Relaxed structures: Cd3MgZn2O6

Films of Cd3MgZn2O6 with (10-10) faces were cut to different thicknesses. Each has the bulk's composition, and bare surfaces. Indices refer to the conventional cell of the ordered crystal (P31m). On the hexagonal axes of the simpler crystal in which Mg and Zn aren't told apart, (10-10) is of the type {11-20}. The in-plane lattice was held at the bulk's, and all atoms relaxed.

The (10-10) surface of Cd3MgZn2O6 (P31m), 5.1 Å film, relaxed in r2SCAN:
12
Lattice="5.859 0 0 0 5.626 0 0 0 16.3911" pbc="T T F"
O 5.752 0.895 6.402
Cd 1.739 5.519 6.542
O 1.984 3.45 6.643
Zn 0.294 2.663 6.808
Cd 4.818 0.014 8.196
O 2.826 0.861 8.196
Mg 3.033 2.817 8.196
O 4.94 3.422 8.196
Zn 0.294 2.663 9.583
O 1.984 3.45 9.748
Cd 1.739 5.519 9.849
O 5.752 0.895 9.989

The (10-10) surface of Cd3MgZn2O6 (P31m), 5.1 Å film, relaxed in PBEsol:
12
Lattice="5.8466 0 0 0 5.6137 0 0 0 16.3911" pbc="T T F"
O 5.72 0.902 6.396
O 2.005 3.443 6.628
Cd 1.689 5.488 6.573
Zn 0.324 2.651 6.819
Cd 4.794 0.024 8.196
O 2.808 0.857 8.196
Mg 3.048 2.817 8.196
O 4.955 3.433 8.196
Zn 0.324 2.651 9.572
O 2.005 3.443 9.763
Cd 1.689 5.488 9.818
O 5.72 0.902 9.995

The (10-10) surface of Cd3MgZn2O6 (P31m), 10.1 Å film, relaxed in r2SCAN:
24
Lattice="5.859 0 0 0 5.626 0 0 0 21.4544" pbc="T T F"
O 5.773 0.939 6.287
Cd 1.75 5.557 6.49
O 1.914 3.497 6.783
Zn 0.246 2.654 6.935
Cd 4.861 5.59 8.009
O 2.886 0.845 8.107
Mg 2.987 2.794 8.247
O 4.893 3.399 8.28
O 5.836 0.818 9.803
Zn 0.051 2.78 9.925
O 1.985 3.353 9.914
Cd 1.974 5.571 9.887
Zn 2.98 2.78 11.53
O 4.914 3.353 11.54
Cd 4.903 5.571 11.568
O 2.906 0.818 11.652
Mg 0.058 2.794 13.208
O 1.963 3.399 13.175
O 5.815 0.845 13.347
Cd 1.932 5.59 13.446
Zn 3.175 2.654 14.519
O 4.843 3.497 14.672
Cd 4.679 5.557 14.965
O 2.844 0.939 15.167

The (10-10) surface of Cd3MgZn2O6 (P31m), 10.1 Å film, relaxed in PBEsol:
24
Lattice="5.8466 0 0 0 5.6137 0 0 0 21.4544" pbc="T T F"
O 5.745 0.935 6.286
Cd 1.704 5.518 6.537
O 1.93 3.471 6.763
Zn 0.263 2.637 6.944
Cd 4.844 5.584 8.017
O 2.874 0.836 8.116
Mg 2.991 2.791 8.252
O 4.899 3.403 8.278
O 5.822 0.827 9.802
Zn 0.058 2.787 9.922
O 1.985 3.359 9.92
Cd 1.966 5.566 9.897
Zn 2.981 2.787 11.532
O 4.908 3.359 11.535
Cd 4.889 5.566 11.557
O 2.899 0.827 11.652
Mg 0.068 2.791 13.202
O 1.975 3.403 13.177
O 5.797 0.836 13.338
Cd 1.921 5.584 13.438
Zn 3.186 2.637 14.511
O 4.853 3.471 14.692
Cd 4.627 5.518 14.917
O 2.822 0.935 15.169

The (10-10) surface of Cd3MgZn2O6 (P31m), 15.2 Å film, relaxed in r2SCAN:
36
Lattice="5.859 0 0 0 5.626 0 0 0 26.5178" pbc="T T F"
O 5.758 0.996 6.265
Cd 1.728 5.602 6.453
O 1.885 3.557 6.849
Zn 0.228 2.685 6.981
Cd 4.845 5.608 7.968
O 2.881 0.881 8.056
Mg 2.973 2.817 8.288
O 4.876 3.431 8.329
O 5.838 0.836 9.749
Cd 1.96 5.557 9.798
Zn 0.039 2.783 9.973
O 1.973 3.353 9.969
O 2.943 0.799 11.527
Cd 4.926 5.542 11.499
Zn 2.963 2.754 11.604
O 4.906 3.33 11.615
O 0.014 0.77 13.259
Mg 0.033 2.723 13.259
O 1.967 3.313 13.259
Cd 2.003 5.52 13.259
Zn 2.963 2.754 14.913
O 4.906 3.33 14.903
O 2.943 0.799 14.991
Cd 4.926 5.542 15.018
Zn 0.039 2.783 16.545
O 1.973 3.353 16.548
Cd 1.96 5.557 16.72
O 5.838 0.836 16.768
Mg 2.973 2.817 18.229
O 4.876 3.431 18.188
O 2.881 0.881 18.462
Cd 4.845 5.608 18.55
Zn 0.228 2.685 19.537
O 1.885 3.557 19.669
Cd 1.728 5.602 20.064
O 5.758 0.996 20.252

The (10-10) surface of Cd3MgZn2O6 (P31m), 15.2 Å film, relaxed in PBEsol:
36
Lattice="5.8466 0 0 0 5.6137 0 0 0 26.5178" pbc="T T F"
O 5.726 0.982 6.269
Cd 1.679 5.553 6.506
O 1.901 3.517 6.824
Zn 0.242 2.661 6.989
Cd 4.827 5.596 7.985
O 2.867 0.865 8.069
Mg 2.975 2.808 8.294
O 4.881 3.427 8.328
O 5.823 0.841 9.758
Cd 1.952 5.551 9.817
Zn 0.044 2.789 9.972
O 1.971 3.357 9.975
O 2.94 0.81 11.533
Cd 4.916 5.539 11.504
Zn 2.962 2.765 11.606
O 4.897 3.338 11.609
O 0.017 0.773 13.259
Mg 0.038 2.733 13.259
O 1.976 3.323 13.259
Cd 2.002 5.519 13.259
Zn 2.962 2.765 14.912
O 4.897 3.338 14.909
O 2.94 0.81 14.985
Cd 4.916 5.539 15.013
Zn 0.044 2.789 16.546
O 1.971 3.357 16.543
Cd 1.952 5.551 16.7
O 5.823 0.841 16.76
Mg 2.975 2.808 18.224
O 4.881 3.427 18.19
O 2.867 0.865 18.448
Cd 4.827 5.596 18.533
Zn 0.242 2.661 19.529
O 1.901 3.517 19.694
Cd 1.679 5.553 20.012
O 5.726 0.982 20.248
